Relaxed structures: NbCrC

In NbCrC, every Cr atom was replaced by V, Mo or W. Each began in the structure of NbCrC, and the atoms and the lattice relaxed within its symmetry.

NbCrC (P4/nmm), relaxed in r2SCAN (VASP):
{"group": "P4/nmm", "origin": 2, "cell": {"a": 3.116, "c": 7.132}, "sites": [["C", "2c", 0.25, 0.25, 0.1525], ["Cr", "2c", 0.25, 0.25, 0.4277], ["Nb", "2c", 0.25, 0.25, 0.8446]]}

NbVC (P4/nmm), relaxed in PBEsol (VASP):
{"group": "P4/nmm", "origin": 2, "cell": {"a": 3.139, "c": 7.275}, "sites": [["C", "2c", 0.25, 0.25, 0.1499], ["Nb", "2c", 0.25, 0.25, 0.8519], ["V", "2c", 0.25, 0.25, 0.4228]]}

NbMoC (P4/nmm), relaxed in PBEsol (VASP):
{"group": "P4/nmm", "origin": 2, "cell": {"a": 3.165, "c": 7.63}, "sites": [["C", "2c", 0.25, 0.25, 0.1407], ["Mo", "2c", 0.25, 0.25, 0.4132], ["Nb", "2c", 0.25, 0.25, 0.8593]]}
